Relaxed structures: Sr2HfS4

In Sr2HfS4, every S atom was replaced by Se or Te. Each began in the structure of Sr2HfS4, and the atoms and the lattice relaxed within its symmetry.

Sr2HfSe4 (Pbam), relaxed in PBEsol:
{"group": "Pbam", "cell": {"a": 7.609, "b": 12.199, "c": 4.115}, "sites": [["Hf", "2b", 0, 0, 0.5], ["Se", "4g", 0.2228, 0.0518, 0], ["Se", "4h", 0.1209, 0.7991, 0.5], ["Sr", "4g", 0.095, 0.3192, 0]]}

Sr2HfTe4 (Pbam), relaxed in PBEsol:
{"group": "Pbam", "cell": {"a": 8.173, "b": 13.123, "c": 4.388}, "sites": [["Hf", "2b", 0, 0, 0.5], ["Sr", "4g", 0.0969, 0.3211, 0], ["Te", "4g", 0.2246, 0.053, 0], ["Te", "4h", 0.1194, 0.7969, 0.5]]}

Sr2HfSe4 (Pbam), held on the lattice of Sr2HfS4, relaxed in r2SCAN:
{"group": "Pbam", "cell": {"a": 7.338, "b": 11.944, "c": 3.991}, "sites": [["Hf", "2b", 0, 0, 0.5], ["Se", "4g", 0.2294, 0.0541, 0], ["Se", "4h", 0.1222, 0.7976, 0.5], ["Sr", "4g", 0.092, 0.3237, 0]]}

Sr2HfSe4 (Pbam), held on the lattice of Sr2HfS4, relaxed in PBEsol:
{"group": "Pbam", "cell": {"a": 7.281, "b": 11.709, "c": 3.954}, "sites": [["Hf", "2b", 0, 0, 0.5], ["Se", "4g", 0.2291, 0.0565, 0], ["Se", "4h", 0.1222, 0.7945, 0.5], ["Sr", "4g", 0.0948, 0.3246, 0]]}
